Crystal record: Ba2SiGe3 (Imm2)

Ba2SiGe3 was built from BaGe2 (I41/amd) by replacing 25% of the Ge by Si in an ordered pattern.

Structure relaxed by PBEsol in the program GPAW. Relaxed separately: the machine-learned potential PET-MAD-S 1.6.

Computing times, on virtual CPUs of a shared server
Method | k-points | One run
PBEsol (GPAW) | 8×8×8 | 2.9 min on 2 CPUs
PET-MAD-S 1.6 | n/a | under 1 s on 1 CPU
One run is the wall time to compute the 6-atom cell from scratch, at fixed geometry with those k-points, plus any analysis of its bands, orbitals and charges, which differs between methods.

The density of states is a broadened average over interpolated bands, and can be 20% or more from the value at the Fermi level itself.

Property | PBEsol | PET-MAD-S 1.6
Formation energy (eV/atom) | −0.508 | −0.543
Volume per atom (Å³) | 26.69 | 27.41
Bulk modulus (GPa) | n/a | 42
Density of states within 0.4 eV of E_F (states/eV per atom) | 0.36 | n/a

It has no band gap in PBEsol.

At 0 K, PET-MAD-S 1.6 finds no imaginary vibration in a supercell of 48 atoms. Its PBEsol energy of mixing from BaGe2 and BaSi2 in the I41/amd structure is +6 meV/atom.

The crystal is orthorhombic (Imm2). Its primitive cell in POSCAR format:
Ba2SiGe3
1.0
0 -4.7669 0
-4.6345 0 0
2.3173 -2.3835 -7.2477
Si Ge Ba
1 3 2
Direct
0.3335 0.1665 0.333
0.5842 0.4158 0.8316
0.1681 0.3319 0.6637
0.414 0.586 0.172
0.9988 0.0012 0.0024
0.7513 0.7487 0.4974